Relaxed structures: In2SbTe

Films of In2SbTe with (110) faces were cut to different thicknesses. Each has the bulk's composition, and bare surfaces. Indices refer to the conventional cell of the ordered crystal (P4/mmm). On the cubic axes of the simpler crystal in which Sb and Te aren't told apart, (110) is of the type {100}. The in-plane lattice was held at the bulk's, and all atoms relaxed.

The (110) surface of In2SbTe (P4/mmm), 6.1 Å film, relaxed in r2SCAN (VASP):
8
Lattice="6.1098 0 0 0 6.1716 0 0 0 16.0493" pbc="T T F"
Te 0 0 6.281
Sb 3.055 3.086 6.388
In 3.055 0 6.766
In 0 3.086 6.772
In 0 0 9.277
In 3.055 3.086 9.283
Sb 3.055 0 9.661
Te 0 3.086 9.769

The (110) surface of In2SbTe (P4/mmm), 6.1 Å film, relaxed in PBEsol (VASP):
8
Lattice="6.0592 0 0 0 6.1075 0 0 0 16.0493" pbc="T T F"
Te 0 0 6.27
Sb 3.03 3.054 6.39
In 3.03 0 6.778
In 0 3.054 6.811
In 0 0 9.238
In 3.03 3.054 9.271
Sb 3.03 0 9.66
Te 0 3.054 9.78

The (110) surface of In2SbTe (P4/mmm), 9.1 Å film, relaxed in r2SCAN (VASP):
12
Lattice="6.1098 0 0 0 6.1716 0 0 0 19.0985" pbc="T T F"
Te 0 0 6.364
In 0 3.086 6.536
In 3.055 0 6.612
Sb 3.055 3.086 6.556
In 0 0 9.549
Sb 3.055 0 9.549
Te 0 3.086 9.549
In 3.055 3.086 9.549
In 3.055 0 12.486
Sb 3.055 3.086 12.542
In 0 3.086 12.562
Te 0 0 12.735

The (110) surface of In2SbTe (P4/mmm), 9.1 Å film, relaxed in PBEsol (VASP):
12
Lattice="6.0592 0 0 0 6.1075 0 0 0 19.0985" pbc="T T F"
Te 0 0 6.418
In 3.03 0 6.622
In 0 3.054 6.564
Sb 3.03 3.054 6.58
In 0 0 9.549
Sb 3.03 0 9.549
Te 0 3.054 9.549
In 3.03 3.054 9.549
In 3.03 0 12.476
In 0 3.054 12.535
Sb 3.03 3.054 12.519
Te 0 0 12.681

The (110) surface of In2SbTe (P4/mmm), 12.2 Å film, relaxed in r2SCAN (VASP):
16
Lattice="6.1098 0 0 0 6.1716 0 0 0 22.1478" pbc="T T F"
Te 0 0 6.179
Sb 3.055 3.086 6.46
In 0 3.086 6.612
In 3.055 0 6.674
In 0 0 9.249
In 3.055 3.086 9.405
Sb 3.055 0 9.617
Te 0 3.086 9.613
Te 0 0 12.535
Sb 3.055 3.086 12.531
In 3.055 0 12.742
In 0 3.086 12.899
In 0 0 15.535
In 3.055 3.086 15.473
Sb 3.055 0 15.687
Te 0 3.086 15.969

The (110) surface of In2SbTe (P4/mmm), 12.2 Å film, relaxed in PBEsol (VASP):
16
Lattice="6.0592 0 0 0 6.1075 0 0 0 22.1478" pbc="T T F"
Te 0 0 6.215
Sb 3.03 3.054 6.514
In 3.03 0 6.705
In 0 3.054 6.69
In 0 0 9.241
In 3.03 3.054 9.429
Sb 3.03 0 9.637
Te 0 3.054 9.671
Te 0 0 12.477
Sb 3.03 3.054 12.511
In 3.03 0 12.719
In 0 3.054 12.906
In 3.03 3.054 15.443
In 0 0 15.458
Sb 3.03 0 15.633
Te 0 3.054 15.933
